Cs2SnPbI6 (Pmn21)

Cs2SnPbI6 was modelled from CsPbI3 (Pnma) by replacing 50% of the Pb by Sn in an ordered pattern.

We optimised the atoms and lattice with plane-wave PBE in GPAW, keeping the symmetry. We then ran the hybrid PBE0 (VASP) on the result. For comparison we relaxed it with the machine-learned potential PET-OMat-S.

Computing times, on virtual CPUs of a shared server
Method | k-points | One run
PBE (GPAW) | 2×4×1 | 4.2 min on 6 CPUs
r2SCAN (VASP) | 2×4×1 | not given
PBE0 (VASP) | 1×3×1 | not given
PET-OMat-S | n/a | under 1 s on 1 CPU
One run is the wall time to compute the 20-atom cell from scratch, at fixed geometry with those k-points, plus any analysis of its bands, orbitals and charges, which differs between methods.

The PBE0 k-mesh misses a band edge, which was reached by a step of 0.18 eV along the PBE bands. Spin-orbit coupling is left out of the properties listed below, though the crystal holds I and Pb. The formation energy's elemental references include the I2 molecule.

The crystal is orthorhombic, Pmn21 (No. 31), with a = 4.854 Å, b = 10.889 Å, c = 18.120 Å. Its sites are I 2a (0, 0.4146, 0.9999), 2a (0, 0.9161, 0.5030), 2a (0, 0.2778, 0.3898), 2a (0, 0.7692, 0.1088), 2a (0, 0.5389, 0.7099), 2a (0, 0.0420, 0.7872); Cs 2a (0, 0.6764, 0.3280), 2a (0, 0.1747, 0.1733); Sn 2a (0, 0.4144, 0.5597); Pb 2a (0, 0.9096, 0.9404).

Property | Method and value
Band gap (eV) | PBE gives 2.19, PBE0 gives 3.57
Formation energy (eV/atom) | PBE gives −1.139, PET-OMat-S gives −1.135
Volume per atom (Å³) | PBE gives 47.89, PET-OMat-S gives 47.90
Bulk modulus (GPa) | PET-OMat-S gives 9

In PBE the gap is indirect; the valence edge is mainly I p and Sn s.

The measured band gap is 1.35 eV (Kuan et al., 2021; one of 2 reports; on samples of about this composition whose sites are disordered), while PBE0 gives 3.57 eV.

At 0 K, PET-OMat-S finds a vibration that is very soft or unstable.